Crystal record: Mn2Re2O7 (Fd-3m)

Mn2Re2O7 was built from Cd2Re2O7 (Fd-3m) by replacing Cd by Mn.

We optimised the atoms and lattice with plane-wave PBEsol in VASP, keeping the symmetry. For comparison we relaxed it with the machine-learned potential PET-OMat-S.

Computing times, on virtual CPUs of a shared server
Method | k-points | One run
PBEsol (VASP) | 5×5×5 | 7.4 min on 16 CPUs
PET-OMat-S | n/a | under 1 s on 1 CPU
One run is the wall time to compute the 22-atom cell from scratch, at fixed geometry with those k-points, plus any analysis of its bands, orbitals and charges, which differs between methods.

A machine-learned potential finds that this structure, once disturbed, distorts and gains at least 17 meV per atom. The last PBEsol run on this cell left a force of 0.22 eV/Å and a stress of 1.2 GPa, so it isn't at rest in the electronic state that this run found. The density of states is a broadened average over interpolated bands, and can be 20% or more from the value at the Fermi level itself. PBEsol often misses the gap of magnetic compounds like this one. The formation energy's elemental references include antiferromagnetic fcc Mn. The spins were started parallel, and another order may lie lower.

Cubic, Fd-3m (No. 227, origin choice 1), with a = 10.027 Å
O 8b (0, 0, 1/2), 48f (0, 0, 0.2036)
Mn 16d (0.1250, 0.1250, 0.6250)
Re 16c (0.1250, 0.1250, 0.1250)

Property | Method and value
Formation energy (eV/atom) | PBEsol gives −1.319
Spin moment per atom (μB) | PBEsol gives 0.91
Volume per atom (Å³) | PBEsol gives 11.45, PET-OMat-S gives 12.10
Bulk modulus (GPa) | PET-OMat-S gives 165
Density of states within 0.4 eV of E_F (states/eV per atom) | PBEsol gives 0.74

It has no band gap in PBEsol, and the states at the Fermi level are mainly Re d and O p.

At 0 K, PET-OMat-S finds it unstable, with imaginary vibration at the zone centre (down to 177i cm⁻¹).